Relaxed structures: Li6TeO6

Biaxial strain was applied to Li6TeO6 in the (0001) plane. Positive strain is tensile. Indices refer to the conventional cell of the ordered crystal (R-3). The atoms and the rest of the lattice relaxed, so that the only stress is the imposed one.

Li6TeO6 (R-3), relaxed in PBE (VASP):
{"group": "R-3", "cell": {"a": 5.793, "c": 13.657}, "sites": [["Li", "18f", 0.0225, 0.4105, 0.8964], ["O", "18f", 0.0226, 0.2863, 0.0828], ["Te", "3a", 0, 0, 0]]}

Li6TeO6 (R-3), +1.2% biaxial strain in the (0001) plane, relaxed in PBE (VASP):
{"group": "R-3", "cell": {"a": 5.862, "c": 13.521}, "sites": [["Li", "18f", 0.0219, 0.4111, 0.8972], ["O", "18f", 0.0244, 0.2857, 0.0828], ["Te", "3a", 0, 0, 0]]}

Li6TeO6 (R-3), +2.4% biaxial strain in the (0001) plane, relaxed in PBE (VASP):
{"group": "R-3", "cell": {"a": 5.932, "c": 13.388}, "sites": [["Li", "18f", 0.0211, 0.4115, 0.898], ["O", "18f", 0.0267, 0.2853, 0.0829], ["Te", "3a", 0, 0, 0]]}

Li6TeO6 (R-3), +3.6% biaxial strain in the (0001) plane, relaxed in PBE (VASP):
{"group": "R-3", "cell": {"a": 6.001, "c": 13.259}, "sites": [["Li", "18f", 0.02, 0.4116, 0.8988], ["O", "18f", 0.0293, 0.285, 0.083], ["Te", "3a", 0, 0, 0]]}

Li6TeO6 (R-3), +3.6% biaxial strain in the (0001) plane, other dimensions held, relaxed in PBE (VASP):
{"group": "R-3", "cell": {"a": 6.001, "c": 13.657}, "sites": [["Li", "18f", 0.0216, 0.4102, 0.8971], ["O", "18f", 0.0263, 0.2824, 0.0825], ["Te", "3a", 0, 0, 0]]}
